LiNiTe2 (R-3m)

LiNiTe2 was derived from AgNiTe2 (R-3m) by replacing Ag by Li.

We optimised the atoms and lattice with plane-wave r2SCAN, keeping the symmetry. For comparison we relaxed it with PBEsol.

Computing times, on virtual CPUs of a shared Intel Xeon server
Method | k-points | One run
r2SCAN | 11×11×11 | 96 s on 1 CPU
PBEsol | 11×11×11 | 81 s on 1 CPU
r2SCAN+rVV10 | 11×11×11 | 65 s on 1 CPU
HSE06 | 9×9×9 | 58 s on 6 CPUs
PBEsol+DMFT (w2dynamics) | 12×12×12 | not given
One run is the wall time to compute the 4-atom cell from scratch, at fixed geometry with those k-points, plus any analysis of its bands, orbitals and charges, which differs between methods. DMFT's k-points and times are for primitive cells, which can have fewer atoms, and one run covers its bands and all the iterations of its loop.

The properties listed below are for a state with no moment on Ni. The plasma energy is the unscreened one, from the bands' slopes on the Fermi surface, which was sampled on a fine grid of its own, and not on the k-mesh. It is not the plasmon's energy, which is shifted by transitions between bands. Among metals that have been measured, Drude fits to optical data mostly come within 10% of such values for simple and noble metals. They are up to about 40% lower for transition metals and their compounds, and lower still for strongly correlated ones. The mean over directions is a root mean square. The resistivity is only the part that phonons cause in a perfect, ordered crystal, by the Boltzmann equation with harmonic phonons and no thermal expansion. In tests, half of 74 compounds measured 1.1 to 2 times r2SCAN's value, or 1.2 to 2.1 times PBEsol's, in part from their defects. A quarter measured more, carbides often several times as much, and a few about a third less than was computed. With a mean free path under about 3 nm a real metal's resistivity begins to saturate. That is left out, and may be why PBEsol puts titanium's and vanadium's about 25% high. Vanadium's is 60% high in r2SCAN, which makes its coupling too strong. The mean over directions is the inverse of the mean conductivity, and is near a polycrystal's value.

The crystal is trigonal (R-3m). Its primitive cell in extended XYZ format, in Å:
4
Lattice="3.8059 0 0 -1.903 -3.296 0 0 2.1974 -6.873" pbc="T T T"
Ni 1.903 1.099 -3.437
Li 0 0 0
Te 1.903 -1.099 -2.013
Te 0 0 -4.86

At 0 K, r2SCAN finds no imaginary vibration in a supercell of 256 atoms.

Formation energy (eV/atom): r2SCAN gives −0.424, PBEsol gives −0.395
Volume per atom (Å³): r2SCAN gives 21.55, PBEsol gives 20.75
Resistivity from phonons at 300 K (mean over directions), in μΩ cm: r2SCAN gives 48.0, PBEsol gives 35.0
Drude plasma energy (mean over directions), in eV: r2SCAN gives 4.35, PBEsol gives 4.90

It has no band gap in r2SCAN, and the states at the Fermi level are mainly Te p and Ni d. It has none in HSE06 either. Dynamical mean-field theory (PBEsol+DMFT in w2dynamics; U = 8.5 eV and J = 0.93 eV on Ni d; a static U of 2 eV on Te p) describes the paramagnet at 600 K. Such results depend on U and J, and some true Mott insulators stay metals. The paramagnet is a Fermi liquid. It has a mass enhancement of 1.3 and no large unscreened d moment.